Relaxed structures: MnFe8Co3Pd4

In MnFe8Co3Pd4, every Co atom was replaced by Ru or Pt. Each began in the structure of MnFe8Co3Pd4, and the atoms and the lattice relaxed within its symmetry.

MnFe8Co3Pd4 (P4mm), spin-polarized, relaxed in PBEsol:
{"group": "P4mm", "cell": {"a": 2.676, "c": 26.87}, "sites": [["Co", "1b", 0.5, 0.5, 0.4311], ["Co", "1b", 0.5, 0.5, 0.684], ["Co", "1b", 0.5, 0.5, 0.9352], ["Fe", "1a", 0, 0, 0.1293], ["Fe", "1a", 0, 0, 0.2668], ["Fe", "1a", 0, 0, 0.3769], ["Fe", "1a", 0, 0, 0.4895], ["Fe", "1a", 0, 0, 0.6277], ["Fe", "1a", 0, 0, 0.7403], ["Fe", "1a", 0, 0, 0.8788], ["Fe", "1a", 0, 0, 0.9914], ["Mn", "1b", 0.5, 0.5, 0.3223], ["Pd", "1b", 0.5, 0.5, 0.0605], ["Pd", "1b", 0.5, 0.5, 0.1981], ["Pd", "1b", 0.5, 0.5, 0.5586], ["Pd", "1b", 0.5, 0.5, 0.8095]]}

MnFe8Co3Pd4 (P4mm), spin-polarized, relaxed in r2SCAN:
{"group": "P4mm", "cell": {"a": 2.763, "c": 26.825}, "sites": [["Co", "1b", 0.5, 0.5, 0.4409], ["Co", "1b", 0.5, 0.5, 0.6862], ["Co", "1b", 0.5, 0.5, 0.9327], ["Fe", "1a", 0, 0, 0.1232], ["Fe", "1a", 0, 0, 0.2582], ["Fe", "1a", 0, 0, 0.3864], ["Fe", "1a", 0, 0, 0.4952], ["Fe", "1a", 0, 0, 0.6308], ["Fe", "1a", 0, 0, 0.7414], ["Fe", "1a", 0, 0, 0.8771], ["Fe", "1a", 0, 0, 0.9874], ["Mn", "1b", 0.5, 0.5, 0.3229], ["Pd", "1b", 0.5, 0.5, 0.0541], ["Pd", "1b", 0.5, 0.5, 0.1915], ["Pd", "1b", 0.5, 0.5, 0.5628], ["Pd", "1b", 0.5, 0.5, 0.8092]]}

MnFe8Co3Pd4 (P4mm), spin-polarized, relaxed in HSE06 (doubtful):
{"group": "P4mm", "cell": {"a": 2.835, "c": 26.686}, "sites": [["Co", "1b", 0.5, 0.5, 0.4456], ["Co", "1b", 0.5, 0.5, 0.6875], ["Co", "1b", 0.5, 0.5, 0.9315], ["Fe", "1a", 0, 0, 0.12], ["Fe", "1a", 0, 0, 0.2551], ["Fe", "1a", 0, 0, 0.3903], ["Fe", "1a", 0, 0, 0.4983], ["Fe", "1a", 0, 0, 0.6315], ["Fe", "1a", 0, 0, 0.7426], ["Fe", "1a", 0, 0, 0.8756], ["Fe", "1a", 0, 0, 0.9864], ["Mn", "1b", 0.5, 0.5, 0.3244], ["Pd", "1b", 0.5, 0.5, 0.0492], ["Pd", "1b", 0.5, 0.5, 0.1892], ["Pd", "1b", 0.5, 0.5, 0.5643], ["Pd", "1b", 0.5, 0.5, 0.8085]]}

MnFe8Co3Pd4 (P4mm), spin-polarized, relaxed in HSE12s (doubtful):
{"group": "P4mm", "cell": {"a": 2.948, "c": 26.0}, "sites": [["Co", "1b", 0.5, 0.5, 0.4555], ["Co", "1b", 0.5, 0.5, 0.6848], ["Co", "1b", 0.5, 0.5, 0.9284], ["Fe", "1a", 0, 0, 0.1134], ["Fe", "1a", 0, 0, 0.2497], ["Fe", "1a", 0, 0, 0.3994], ["Fe", "1a", 0, 0, 0.5071], ["Fe", "1a", 0, 0, 0.6336], ["Fe", "1a", 0, 0, 0.7428], ["Fe", "1a", 0, 0, 0.8713], ["Fe", "1a", 0, 0, 0.9807], ["Mn", "1b", 0.5, 0.5, 0.331], ["Pd", "1b", 0.5, 0.5, 0.0427], ["Pd", "1b", 0.5, 0.5, 0.1821], ["Pd", "1b", 0.5, 0.5, 0.5704], ["Pd", "1b", 0.5, 0.5, 0.807]]}

MnFe8Pt3Pd4 (P4mm), spin-polarized, relaxed in r2SCAN:
{"group": "P4mm", "cell": {"a": 2.72, "c": 29.667}, "sites": [["Fe", "1a", 0, 0, 0.0012], ["Fe", "1a", 0, 0, 0.1268], ["Fe", "1a", 0, 0, 0.2514], ["Fe", "1a", 0, 0, 0.3731], ["Fe", "1a", 0, 0, 0.4982], ["Fe", "1a", 0, 0, 0.6241], ["Fe", "1a", 0, 0, 0.7497], ["Fe", "1a", 0, 0, 0.8755], ["Mn", "1b", 0.5, 0.5, 0.3121], ["Pd", "1b", 0.5, 0.5, 0.0642], ["Pd", "1b", 0.5, 0.5, 0.1892], ["Pd", "1b", 0.5, 0.5, 0.5612], ["Pd", "1b", 0.5, 0.5, 0.8126], ["Pt", "1b", 0.5, 0.5, 0.4354], ["Pt", "1b", 0.5, 0.5, 0.6869], ["Pt", "1b", 0.5, 0.5, 0.9384]]}

MnFe8Pt3Pd4 (P4mm), spin-polarized, relaxed in HSE06:
{"group": "P4mm", "cell": {"a": 2.76, "c": 29.893}, "sites": [["Fe", "1a", 0, 0, 0.1249], ["Fe", "1a", 0, 0, 0.2482], ["Fe", "1a", 0, 0, 0.3768], ["Fe", "1a", 0, 0, 0.4998], ["Fe", "1a", 0, 0, 0.6254], ["Fe", "1a", 0, 0, 0.75], ["Fe", "1a", 0, 0, 0.8751], ["Fe", "1a", 0, 0, 0.9997], ["Mn", "1b", 0.5, 0.5, 0.3125], ["Pd", "1b", 0.5, 0.5, 0.0626], ["Pd", "1b", 0.5, 0.5, 0.1877], ["Pd", "1b", 0.5, 0.5, 0.5627], ["Pd", "1b", 0.5, 0.5, 0.8126], ["Pt", "1b", 0.5, 0.5, 0.437], ["Pt", "1b", 0.5, 0.5, 0.6876], ["Pt", "1b", 0.5, 0.5, 0.9374]]}

MnFe8Pt3Pd4 (P4mm), spin-polarized, relaxed in HSE12s:
{"group": "P4mm", "cell": {"a": 2.857, "c": 29.374}, "sites": [["Fe", "1a", 0, 0, 0.1213], ["Fe", "1a", 0, 0, 0.2446], ["Fe", "1a", 0, 0, 0.3813], ["Fe", "1a", 0, 0, 0.5028], ["Fe", "1a", 0, 0, 0.6264], ["Fe", "1a", 0, 0, 0.75], ["Fe", "1a", 0, 0, 0.8739], ["Fe", "1a", 0, 0, 0.9975], ["Mn", "1b", 0.5, 0.5, 0.3184], ["Pd", "1b", 0.5, 0.5, 0.0595], ["Pd", "1b", 0.5, 0.5, 0.1832], ["Pd", "1b", 0.5, 0.5, 0.5649], ["Pd", "1b", 0.5, 0.5, 0.8119], ["Pt", "1b", 0.5, 0.5, 0.44], ["Pt", "1b", 0.5, 0.5, 0.6883], ["Pt", "1b", 0.5, 0.5, 0.9359]]}

MnFe8Pt3Pd4 (P4mm), held on the lattice of MnFe8Co3Pd4, spin-polarized, relaxed in PBEsol:
{"group": "P4mm", "cell": {"a": 2.676, "c": 26.861}, "sites": [["Fe", "1a", 0, 0, 0.0066], ["Fe", "1a", 0, 0, 0.1342], ["Fe", "1a", 0, 0, 0.261], ["Fe", "1a", 0, 0, 0.3622], ["Fe", "1a", 0, 0, 0.4913], ["Fe", "1a", 0, 0, 0.619], ["Fe", "1a", 0, 0, 0.7489], ["Fe", "1a", 0, 0, 0.8768], ["Mn", "1b", 0.5, 0.5, 0.3115], ["Pd", "1b", 0.5, 0.5, 0.0708], ["Pd", "1b", 0.5, 0.5, 0.1981], ["Pd", "1b", 0.5, 0.5, 0.555], ["Pd", "1b", 0.5, 0.5, 0.8128], ["Pt", "1b", 0.5, 0.5, 0.4262], ["Pt", "1b", 0.5, 0.5, 0.6839], ["Pt", "1b", 0.5, 0.5, 0.9417]]}

MnFe8Pt3Pd4 (P4mm), held on the lattice of MnFe8Co3Pd4, spin-polarized, relaxed in r2SCAN (doubtful):
{"group": "P4mm", "cell": {"a": 2.763, "c": 26.828}, "sites": [["Fe", "1a", 0, 0, 0.004], ["Fe", "1a", 0, 0, 0.1304], ["Fe", "1a", 0, 0, 0.2545], ["Fe", "1a", 0, 0, 0.3689], ["Fe", "1a", 0, 0, 0.4948], ["Fe", "1a", 0, 0, 0.6217], ["Fe", "1a", 0, 0, 0.7495], ["Fe", "1a", 0, 0, 0.8762], ["Mn", "1b", 0.5, 0.5, 0.3116], ["Pd", "1b", 0.5, 0.5, 0.0671], ["Pd", "1b", 0.5, 0.5, 0.1938], ["Pd", "1b", 0.5, 0.5, 0.5586], ["Pd", "1b", 0.5, 0.5, 0.8128], ["Pt", "1b", 0.5, 0.5, 0.4305], ["Pt", "1b", 0.5, 0.5, 0.6855], ["Pt", "1b", 0.5, 0.5, 0.9402]]}

MnFe8Pt3Pd4 (P4mm), held on the lattice of MnFe8Co3Pd4, spin-polarized, relaxed in HSE06 (doubtful):
{"group": "P4mm", "cell": {"a": 2.835, "c": 26.677}, "sites": [["Fe", "1a", 0, 0, 0.003], ["Fe", "1a", 0, 0, 0.1286], ["Fe", "1a", 0, 0, 0.2526], ["Fe", "1a", 0, 0, 0.3709], ["Fe", "1a", 0, 0, 0.4964], ["Fe", "1a", 0, 0, 0.6225], ["Fe", "1a", 0, 0, 0.7499], ["Fe", "1a", 0, 0, 0.8759], ["Mn", "1b", 0.5, 0.5, 0.3122], ["Pd", "1b", 0.5, 0.5, 0.0659], ["Pd", "1b", 0.5, 0.5, 0.1919], ["Pd", "1b", 0.5, 0.5, 0.5595], ["Pd", "1b", 0.5, 0.5, 0.8129], ["Pt", "1b", 0.5, 0.5, 0.432], ["Pt", "1b", 0.5, 0.5, 0.6862], ["Pt", "1b", 0.5, 0.5, 0.9395]]}

MnFe8Pt3Pd4 (P4mm), held on the lattice of MnFe8Co3Pd4, spin-polarized, relaxed in HSE12s (doubtful):
{"group": "P4mm", "cell": {"a": 2.95, "c": 25.876}, "sites": [["Fe", "1a", 0, 0, 0.1226], ["Fe", "1a", 0, 0, 0.2462], ["Fe", "1a", 0, 0, 0.3773], ["Fe", "1a", 0, 0, 0.5022], ["Fe", "1a", 0, 0, 0.6257], ["Fe", "1a", 0, 0, 0.7508], ["Fe", "1a", 0, 0, 0.8743], ["Fe", "1a", 0, 0, 0.9993], ["Mn", "1b", 0.5, 0.5, 0.3168], ["Pd", "1b", 0.5, 0.5, 0.0599], ["Pd", "1b", 0.5, 0.5, 0.1832], ["Pd", "1b", 0.5, 0.5, 0.5648], ["Pd", "1b", 0.5, 0.5, 0.8126], ["Pt", "1b", 0.5, 0.5, 0.4391], ["Pt", "1b", 0.5, 0.5, 0.687], ["Pt", "1b", 0.5, 0.5, 0.9381]]}
